Relaxed structures: Ni3IrGe2Si2

One point defect at a time was put into Ni3IrGe2Si2: Ni-on-Ir antisite; Ir-on-Ni antisite (next to 4 Ge and 2 Si); Si-on-Ge antisite (6-fold site). The perfect cell has 32 atoms. Its lattice was held, and the atoms relaxed.

A neutral Ni-on-Ir antisite in Ni3IrGe2Si2 (I4mm), 32-atom cell, relaxed in PBE:
{"group": "I4mm", "cell": {"a": 6.55, "c": 19.616}, "sites": [["Ge", "2a", 0, 0, 0.0431], ["Ge", "2a", 0, 0, 0.2898], ["Ge", "2a", 0, 0, 0.5397], ["Ge", "2a", 0, 0, 0.7888], ["Ge", "4b", 0, 0.5, 0.0385], ["Ge", "4b", 0, 0.5, 0.2942], ["Ir", "2a", 0, 0, 0.9153], ["Ir", "4b", 0, 0.5, 0.1667], ["Ni", "2a", 0, 0, 0.1659], ["Ni", "2a", 0, 0, 0.4161], ["Ni", "2a", 0, 0, 0.6656], ["Ni", "4b", 0, 0.5, 0.416], ["Ni", "8c", 0.2435, 0.2435, 0.3361], ["Ni", "8c", 0.2486, 0.2486, 0.5829], ["Si", "8c", 0.2483, 0.2483, 0.4583], ["Si", "8c", 0.2493, 0.2493, 0.209]]}

A neutral Ir-on-Ni antisite (next to 4 Ge and 2 Si) in Ni3IrGe2Si2 (I4mm), 32-atom cell, relaxed in PBE:
32
Lattice="0 6.5501 0 -6.5501 0 0 3.275 -3.275 9.808" pbc="T T T"
Ge 0.008 -0.008 0.753
Ge -3.283 3.283 0.753
Ge -3.277 -0.002 0.86
Ge 0.002 3.277 0.86
Ni -4.913 1.638 1.641
Ni -4.913 4.913 1.625
Ni -1.638 4.913 1.641
Ni -1.638 1.638 1.674
Ni -3.282 -0.007 3.24
Ni 0.007 3.282 3.24
Ir 0.002 -0.002 3.253
Ir -3.277 3.277 3.253
Si -4.913 1.638 4.099
Si -1.638 1.638 4.079
Si -4.913 4.913 4.076
Si -1.638 4.913 4.099
Ge -3.297 -0.022 5.645
Ge 0.022 3.297 5.645
Ge 0.021 -0.021 5.744
Ge -3.296 3.296 5.744
Ni -1.638 -1.638 6.545
Ni 1.638 -1.638 6.488
Ni 1.638 1.638 6.545
Ir -1.638 1.638 6.575
Ir -3.382 -0.107 8.191
Ni 0.108 -0.108 8.171
Ni -3.383 3.383 8.171
Ir 0.107 3.382 8.191
Si -1.638 -1.638 9.005
Si -1.638 1.638 8.993
Si 1.638 1.638 9.005
Si 1.638 -1.638 9.12

A neutral Si-on-Ge antisite (6-fold site) in Ni3IrGe2Si2 (I4mm), 32-atom cell, relaxed in PBE:
{"group": "I4mm", "cell": {"a": 6.55, "c": 19.616}, "sites": [["Ge", "2a", 0, 0, 0.0384], ["Ge", "2a", 0, 0, 0.2947], ["Ge", "2a", 0, 0, 0.5385], ["Ge", "4b", 0, 0.5, 0.0437], ["Ge", "4b", 0, 0.5, 0.2885], ["Ir", "2a", 0, 0, 0.1671], ["Ir", "2a", 0, 0, 0.668], ["Ir", "4b", 0, 0.5, 0.4164], ["Ni", "2a", 0, 0, 0.4154], ["Ni", "2a", 0, 0, 0.9138], ["Ni", "4b", 0, 0.5, 0.166], ["Ni", "8c", 0.24, 0.24, 0.833], ["Ni", "8c", 0.2495, 0.2495, 0.584], ["Si", "2a", 0, 0, 0.7911], ["Si", "8c", 0.2492, 0.2492, 0.959], ["Si", "8c", 0.2496, 0.2496, 0.7099]]}
